Relaxed structures: MgCdS2

A uniaxial stress strained MgCdS2 along [1-100]. Positive strain is tensile. The atoms and the rest of the lattice relaxed, so that the only stress is the imposed one.

MgCdS2 (P3m1), relaxed in BEEF-vdW (VASP):
{"group": "P3m1", "cell": {"a": 4.132, "c": 6.721}, "sites": [["Cd", "1b", "1/3", "2/3", 0.4928], ["Mg", "1a", 0, 0, 0], ["S", "1a", 0, 0, 0.6326], ["S", "1b", "1/3", "2/3", 0.1079]]}

MgCdS2 (P3m1), -1% uniaxial strain along [1-100], relaxed in r2SCAN (VASP):
{"group": "Cm", "cell": {"a": 7.014, "b": 4.11, "c": 6.643, "beta": 90.01}, "sites": [["Cd", "2a", 0.3335, 0, 0.5071], ["Mg", "2a", 0.0001, 0, 0.0002], ["S", "2a", 0.3354, 0, 0.8906], ["S", "2a", 0.4977, 0.5, 0.3687]]}

MgCdS2 (P3m1), -1% uniaxial strain along [1-100], relaxed in PBEsol (Quantum ESPRESSO):
{"group": "Cm", "cell": {"a": 6.991, "b": 4.096, "c": 6.595, "beta": 90.02}, "sites": [["Cd", "2a", 0.3334, 0, 0.5064], ["Mg", "2a", 0.0002, 0, 0.9997], ["S", "2a", 0.3356, 0, 0.8894], ["S", "2a", 0.4976, 0.5, 0.3712]]}

MgCdS2 (P3m1), -1% uniaxial strain along [1-100], relaxed in BEEF-vdW (VASP):
{"group": "Cm", "cell": {"a": 7.086, "b": 4.151, "c": 6.735, "beta": 90.02}, "sites": [["Cd", "2a", 0.3334, 0, 0.5078], ["Mg", "2a", 0.0002, 0, 0.0004], ["S", "2a", 0.3354, 0, 0.8916], ["S", "2a", 0.4977, 0.5, 0.3669]]}

MgCdS2 (P3m1), -2% uniaxial strain along [1-100], relaxed in r2SCAN (VASP):
{"group": "Cm", "cell": {"a": 6.944, "b": 4.13, "c": 6.657, "beta": 90.02}, "sites": [["Cd", "2a", 0.3336, 0, 0.5077], ["Mg", "2a", 0.0003, 0, 0.0007], ["S", "2a", 0.3377, 0, 0.8902], ["S", "2a", 0.4951, 0.5, 0.3682]]}

MgCdS2 (P3m1), -2% uniaxial strain along [1-100], relaxed in PBEsol (Quantum ESPRESSO):
{"group": "Cm", "cell": {"a": 6.92, "b": 4.117, "c": 6.61, "beta": 90.05}, "sites": [["Cd", "2a", 0.3333, 0, 0.507], ["Mg", "2a", 0.0004, 0, 0.0002], ["S", "2a", 0.338, 0, 0.8888], ["S", "2a", 0.4949, 0.5, 0.3707]]}

MgCdS2 (P3m1), -2% uniaxial strain along [1-100], relaxed in BEEF-vdW (VASP):
{"group": "Cm", "cell": {"a": 7.014, "b": 4.171, "c": 6.748, "beta": 90.04}, "sites": [["Cd", "2a", 0.3335, 0, 0.5084], ["Mg", "2a", 0.0004, 0, 0.0008], ["S", "2a", 0.3376, 0, 0.8911], ["S", "2a", 0.4952, 0.5, 0.3664]]}

MgCdS2 (P3m1), -3% uniaxial strain along [1-100], relaxed in r2SCAN (VASP):
{"group": "Cm", "cell": {"a": 6.873, "b": 4.152, "c": 6.669, "beta": 90.05}, "sites": [["Cd", "2a", 0.3337, 0, 0.5082], ["Mg", "2a", 0.0004, 0, 0.0011], ["S", "2a", 0.3402, 0, 0.8897], ["S", "2a", 0.4924, 0.5, 0.3677]]}

MgCdS2 (P3m1), -3% uniaxial strain along [1-100], relaxed in PBEsol (Quantum ESPRESSO):
{"group": "Cm", "cell": {"a": 6.85, "b": 4.138, "c": 6.622, "beta": 90.09}, "sites": [["Cd", "2a", 0.3332, 0, 0.5076], ["Mg", "2a", 0.0008, 0, 0.0006], ["S", "2a", 0.3406, 0, 0.8883], ["S", "2a", 0.492, 0.5, 0.3702]]}

MgCdS2 (P3m1), -3% uniaxial strain along [1-100], relaxed in BEEF-vdW (VASP):
{"group": "Cm", "cell": {"a": 6.942, "b": 4.192, "c": 6.76, "beta": 90.08}, "sites": [["Cd", "2a", 0.3335, 0, 0.5089], ["Mg", "2a", 0.0006, 0, 0.0012], ["S", "2a", 0.34, 0, 0.8907], ["S", "2a", 0.4926, 0.5, 0.3659]]}

MgCdS2 (P3m1), -3% uniaxial strain along [1-100], other dimensions held, relaxed in r2SCAN (VASP):
{"group": "Cm", "cell": {"a": 6.873, "b": 4.091, "c": 6.627, "beta": 90.0}, "sites": [["Cd", "2a", 0.3333, 0, 0.4912], ["Mg", "2a", 0.0004, 0, 0.9991], ["S", "2a", 0.3382, 0, 0.1101], ["S", "2a", 0.4947, 0.5, 0.6329]]}

MgCdS2 (P3m1), -3% uniaxial strain along [1-100], other dimensions held, relaxed in PBEsol (Quantum ESPRESSO):
{"group": "Cm", "cell": {"a": 6.85, "b": 4.077, "c": 6.578, "beta": 90.0}, "sites": [["Cd", "2a", 0.333, 0, 0.4919], ["Mg", "2a", 0.0007, 0, 0.9995], ["S", "2a", 0.3386, 0, 0.1114], ["S", "2a", 0.4944, 0.5, 0.6305]]}

MgCdS2 (P3m1), -3% uniaxial strain along [1-100], other dimensions held, relaxed in BEEF-vdW (VASP):
{"group": "Cm", "cell": {"a": 6.942, "b": 4.132, "c": 6.721, "beta": 90.0}, "sites": [["Cd", "2a", 0.3332, 0, 0.4905], ["Mg", "2a", 0.0006, 0, 0.9989], ["S", "2a", 0.3382, 0, 0.1092], ["S", "2a", 0.4947, 0.5, 0.6346]]}
